Relaxed structures from a DFT study of Sn on In's site in InN (P63mc)

They can include metastable forms, forms that only their symmetry keeps from distorting, and reference structures, such as a clean host or a free molecule. Many lattices were held, and may come from another functional.

A supercell with the defect (35 In, 36 N and 1 Sn atoms, charge +1), relaxed in r2SCAN:
72
Lattice="10.6553 0 0 5.3277 9.2278 0 0 0 11.4581" pbc="T T T"
N 10.652 2.047 2.084
N 3.548 2.049 2.158
N 7.101 2.049 2.158
N 5.324 5.123 2.159
N 8.875 5.122 2.158
N 12.429 5.122 2.158
N 7.099 8.199 2.158
N 10.652 8.199 2.165
N 14.205 8.199 2.158
In 1.786 1.014 2.852
In 5.324 1.021 2.858
In 8.861 1.014 2.852
In 3.551 4.1 2.859
In 7.097 4.1 2.859
In 10.651 4.115 2.852
In 5.324 7.171 2.859
In 8.876 7.174 2.858
In 12.427 7.174 2.858
N 1.774 1.031 5.015
N 5.331 1.03 5.029
N 8.888 1.031 5.015
N 3.554 4.103 5.029
N 7.108 4.103 5.029
N 10.659 4.098 5.015
N 5.331 7.181 5.029
N 8.882 7.179 5.029
N 12.436 7.179 5.029
In 3.555 2.054 5.716
In 7.108 2.054 5.716
In 10.659 2.054 5.716
In 5.331 5.13 5.716
In 8.883 5.129 5.716
In 12.435 5.13 5.716
In 7.107 8.206 5.716
In 10.659 8.206 5.715
In 14.211 8.206 5.716
N 3.545 2.045 7.896
N 7.104 2.045 7.896
N 10.652 2.047 7.892
N 5.324 5.123 7.889
N 8.88 5.121 7.896
N 12.424 5.121 7.896
N 7.101 8.204 7.896
N 10.652 8.199 7.888
N 14.203 8.204 7.896
In 1.77 1.023 8.564
In 5.324 1.019 8.573
In 8.878 1.023 8.564
In 3.55 4.099 8.574
In 7.097 4.099 8.574
In 10.651 4.096 8.564
In 5.324 7.171 8.574
In 8.879 7.176 8.573
In 12.424 7.176 8.573
N 3.554 4.104 10.748
N 7.108 4.103 10.748
N 5.331 7.181 10.748
N 5.331 1.026 10.751
N 1.719 1.063 10.777
N 8.943 1.063 10.778
N 10.659 4.034 10.777
N 8.885 7.181 10.751
N 12.433 7.181 10.751
Sn 10.659 2.054 11.447
In 5.331 5.13 11.446
In 3.567 2.067 11.452
In 7.096 2.066 11.452
In 8.867 5.134 11.451
In 12.452 5.134 11.452
In 7.103 8.19 11.451
In 10.659 8.206 11.456
In 14.216 8.189 11.452

A supercell with the defect (95 In, 96 N and 1 Sn atoms, charge +1), relaxed in r2SCAN:
192
Lattice="14.2071 0 0 7.1036 12.3037 0 0 0 17.1871" pbc="T T T"
N 14.207 2.05 2.081
N 7.103 2.05 2.156
N 3.548 2.051 2.157
N 10.657 2.051 2.157
N 5.326 5.125 2.158
N 8.879 5.126 2.158
N 12.43 5.123 2.157
N 15.982 5.123 2.157
N 7.103 8.202 2.158
N 10.654 8.202 2.156
N 14.206 8.201 2.161
N 17.758 8.202 2.156
N 8.876 11.279 2.157
N 12.43 11.278 2.161
N 15.983 11.278 2.161
N 19.537 11.279 2.157
In 1.789 1.016 2.853
In 5.33 1.023 2.855
In 8.875 1.024 2.855
In 12.417 1.017 2.853
In 3.555 4.103 2.858
In 7.102 4.101 2.854
In 10.649 4.103 2.858
In 14.206 4.117 2.853
In 5.327 7.176 2.854
In 8.878 7.176 2.854
In 12.43 7.18 2.855
In 15.983 7.18 2.855
In 7.103 10.247 2.858
In 10.657 10.25 2.855
In 17.756 10.25 2.855
In 14.207 10.253 2.857
N 1.769 1.03 5.014
N 5.327 1.027 5.025
N 8.882 1.027 5.025
N 12.439 1.03 5.014
N 3.552 4.102 5.026
N 7.104 4.102 5.025
N 10.657 4.102 5.026
N 14.208 4.094 5.014
N 5.328 7.178 5.025
N 8.881 7.178 5.025
N 12.432 7.176 5.025
N 15.984 7.176 5.025
N 7.105 10.255 5.026
N 10.655 10.255 5.025
N 14.208 10.254 5.027
N 17.761 10.255 5.025
In 3.552 2.052 5.718
In 7.104 2.052 5.719
In 10.657 2.052 5.719
In 14.208 2.052 5.731
In 5.329 5.128 5.719
In 8.879 5.128 5.72
In 12.432 5.127 5.719
In 15.984 5.127 5.719
In 7.104 8.202 5.719
In 10.656 8.203 5.719
In 14.208 8.203 5.719
In 17.76 8.203 5.719
In 8.88 11.279 5.719
In 12.432 11.279 5.719
In 15.984 11.28 5.719
In 19.536 11.279 5.718
N 3.549 2.049 7.89
N 7.103 2.049 7.891
N 10.657 2.049 7.89
N 14.206 2.05 7.898
N 5.326 5.125 7.892
N 8.88 5.125 7.892
N 12.432 5.124 7.89
N 15.981 5.124 7.89
N 7.103 8.203 7.892
N 10.655 8.202 7.891
N 14.206 8.201 7.892
N 17.758 8.202 7.891
N 8.878 11.28 7.89
N 12.43 11.278 7.891
N 15.983 11.278 7.892
N 19.535 11.28 7.89
In 1.777 1.023 8.586
In 5.327 1.025 8.582
In 8.879 1.025 8.582
In 12.428 1.023 8.586
In 3.55 4.1 8.582
In 7.103 4.1 8.581
In 10.655 4.1 8.583
In 14.206 4.103 8.586
In 5.327 7.176 8.581
In 8.879 7.177 8.581
In 12.43 7.176 8.582
In 15.982 7.176 8.582
In 7.103 10.253 8.582
In 10.654 10.252 8.582
In 14.206 10.252 8.58
In 17.758 10.252 8.582
N 1.778 1.025 10.762
N 5.328 1.027 10.757
N 8.881 1.027 10.757
N 12.431 1.025 10.762
N 3.551 4.101 10.759
N 7.104 4.101 10.755
N 10.657 4.101 10.759
N 14.208 4.103 10.762
N 5.328 7.178 10.755
N 8.881 7.178 10.755
N 12.432 7.177 10.757
N 15.984 7.177 10.757
N 7.104 10.255 10.759
N 10.655 10.254 10.757
N 14.208 10.254 10.753
N 17.761 10.254 10.757
In 3.554 2.051 11.446
In 7.104 2.052 11.443
In 10.654 2.052 11.446
In 14.208 2.051 11.436
In 5.33 5.128 11.441
In 8.879 5.128 11.442
In 12.431 5.129 11.446
In 15.985 5.129 11.446
In 7.104 8.202 11.442
In 10.656 8.203 11.443
In 14.208 8.204 11.442
In 17.76 8.203 11.443
In 8.881 11.277 11.446
In 12.433 11.279 11.442
In 15.983 11.279 11.442
In 19.535 11.277 11.446
N 3.548 2.048 13.628
N 7.103 2.05 13.619
N 10.657 2.048 13.629
N 14.206 2.05 13.62
N 5.327 5.126 13.617
N 8.878 5.126 13.617
N 12.433 5.124 13.628
N 15.979 5.124 13.628
N 7.103 8.201 13.617
N 10.654 8.201 13.619
N 14.206 8.202 13.617
N 17.758 8.202 13.619
N 8.879 11.28 13.628
N 12.431 11.277 13.617
N 15.982 11.277 13.617
N 19.534 11.281 13.628
In 1.773 1.025 14.289
In 5.33 1.021 14.304
In 8.876 1.022 14.304
In 12.432 1.026 14.289
In 3.555 4.103 14.304
In 7.102 4.101 14.306
In 10.65 4.103 14.305
In 14.206 4.098 14.289
In 5.327 7.176 14.306
In 8.878 7.176 14.306
In 12.431 7.181 14.304
In 15.981 7.181 14.304
In 7.103 10.247 14.305
In 10.659 10.251 14.304
In 14.206 10.252 14.305
In 17.754 10.251 14.304
N 5.318 1.024 16.481
N 8.892 1.025 16.481
N 1.714 1.062 16.504
N 12.495 1.062 16.505
N 14.208 4.03 16.505
N 3.551 4.101 16.479
N 7.104 4.1 16.48
N 10.658 4.102 16.479
N 5.327 7.179 16.48
N 8.882 7.179 16.48
N 12.439 7.17 16.481
N 15.977 7.169 16.481
N 7.105 10.255 16.479
N 10.653 10.264 16.481
N 14.209 10.254 16.481
N 17.764 10.264 16.481
In 3.563 2.063 17.18
In 7.105 2.051 17.172
In 10.646 2.064 17.18
Sn 14.208 2.051 17.173
In 5.333 5.13 17.174
In 8.876 5.13 17.174
In 12.416 5.131 17.18
In 16 5.131 17.18
In 7.104 8.198 17.174
In 10.657 8.204 17.172
In 14.208 8.207 17.178
In 17.759 8.204 17.172
In 8.876 11.264 17.179
In 12.435 11.278 17.178
In 15.982 11.278 17.178
In 19.541 11.264 17.18

A supercell with the defect (35 In, 36 N and 1 Sn atoms, charge +1), relaxed in HSE06 with r2SCAN's correction to the forces for the k-mesh:
72
Lattice="10.6243 0 0 5.3121 9.2009 0 0 0 11.4247" pbc="T T T"
N 10.621 2.041 2.074
N 3.537 2.043 2.151
N 7.081 2.043 2.151
N 5.309 5.108 2.153
N 8.85 5.107 2.151
N 12.392 5.107 2.151
N 7.078 8.176 2.152
N 10.621 8.176 2.159
N 14.164 8.176 2.152
In 1.781 1.011 2.842
In 5.308 1.018 2.849
In 8.835 1.011 2.842
In 10.621 4.103 2.842
In 8.851 7.154 2.849
In 12.39 7.154 2.849
In 3.541 4.088 2.851
In 7.076 4.088 2.851
In 5.309 7.15 2.851
N 1.769 1.028 5
N 5.316 1.027 5.014
N 8.862 1.028 5
N 3.544 4.091 5.015
N 7.088 4.091 5.015
N 10.628 4.086 5
N 5.316 7.16 5.015
N 8.856 7.158 5.014
N 12.4 7.158 5.014
In 3.544 2.048 5.699
In 7.087 2.048 5.699
In 10.628 2.048 5.699
In 5.316 5.115 5.699
In 8.857 5.114 5.699
In 12.399 5.114 5.699
In 7.086 8.182 5.699
In 10.628 8.182 5.698
In 14.17 8.182 5.699
N 3.534 2.039 7.874
N 7.084 2.039 7.874
N 10.621 2.042 7.87
N 5.309 5.109 7.866
N 8.855 5.106 7.874
N 12.387 5.106 7.874
N 7.08 8.181 7.874
N 10.621 8.175 7.866
N 14.162 8.18 7.874
In 1.764 1.021 8.538
In 5.308 1.016 8.548
In 8.852 1.02 8.538
In 3.54 4.087 8.549
In 7.077 4.087 8.549
In 10.62 4.084 8.538
In 5.308 7.151 8.549
In 8.853 7.155 8.548
In 12.388 7.155 8.548
N 5.316 1.023 10.721
N 1.712 1.061 10.748
N 8.919 1.061 10.748
N 10.628 4.02 10.748
N 3.544 4.092 10.718
N 7.088 4.091 10.718
N 5.316 7.16 10.718
N 8.859 7.16 10.721
N 12.397 7.16 10.721
Sn 10.628 2.048 11.412
In 3.557 2.061 11.418
In 7.075 2.061 11.418
In 5.316 5.115 11.413
In 8.84 5.119 11.418
In 12.416 5.119 11.418
In 7.081 8.165 11.419
In 10.628 8.182 11.422
In 14.175 8.165 11.419

A supercell with the defect (35 In, 36 N and 1 Sn atoms, charge +1), relaxed in PBEsol with r2SCAN's correction to the forces for the k-mesh:
72
Lattice="10.6145 0 0 5.3072 9.1924 0 0 0 11.4318" pbc="T T T"
N 10.611 2.039 2.082
N 3.534 2.041 2.152
N 7.073 2.041 2.152
N 5.303 5.103 2.153
N 8.84 5.102 2.152
N 12.381 5.102 2.152
N 7.071 8.167 2.152
N 10.611 8.168 2.159
N 14.151 8.167 2.152
In 1.779 1.01 2.846
In 8.827 1.01 2.846
In 10.61 4.098 2.846
In 5.303 1.018 2.853
In 3.537 4.084 2.854
In 7.069 4.084 2.854
In 5.303 7.143 2.854
In 8.843 7.147 2.853
In 12.379 7.147 2.853
N 1.768 1.027 5.003
N 5.311 1.026 5.016
N 8.854 1.027 5.003
N 3.541 4.088 5.016
N 7.082 4.088 5.017
N 10.618 4.082 5.003
N 5.311 7.154 5.016
N 8.848 7.152 5.016
N 12.389 7.152 5.016
In 3.541 2.047 5.704
In 7.081 2.047 5.704
In 10.618 2.046 5.705
In 5.311 5.11 5.704
In 8.849 5.11 5.705
In 12.387 5.11 5.704
In 7.08 8.175 5.704
In 10.618 8.175 5.703
In 14.157 8.175 5.704
N 3.531 2.037 7.876
N 7.076 2.037 7.876
N 10.611 2.039 7.874
N 5.304 5.103 7.869
N 8.846 5.102 7.877
N 12.376 5.102 7.876
N 7.073 8.171 7.876
N 10.611 8.167 7.868
N 14.149 8.171 7.876
In 1.763 1.019 8.546
In 8.843 1.019 8.546
In 10.61 4.08 8.546
In 5.303 1.015 8.554
In 3.536 4.083 8.556
In 7.07 4.083 8.556
In 5.303 7.144 8.556
In 8.844 7.148 8.555
In 12.377 7.148 8.554
N 5.311 1.023 10.725
N 1.718 1.056 10.75
N 8.904 1.056 10.75
N 10.618 4.025 10.75
N 3.541 4.088 10.722
N 7.081 4.089 10.722
N 5.312 7.153 10.722
N 8.852 7.154 10.725
N 12.386 7.154 10.725
Sn 10.618 2.047 11.42
In 3.554 2.059 11.427
In 7.068 2.059 11.427
In 5.311 5.111 11.421
In 8.833 5.116 11.427
In 12.404 5.115 11.427
In 7.076 8.158 11.427
In 10.619 8.175 11.431
In 14.161 8.158 11.427
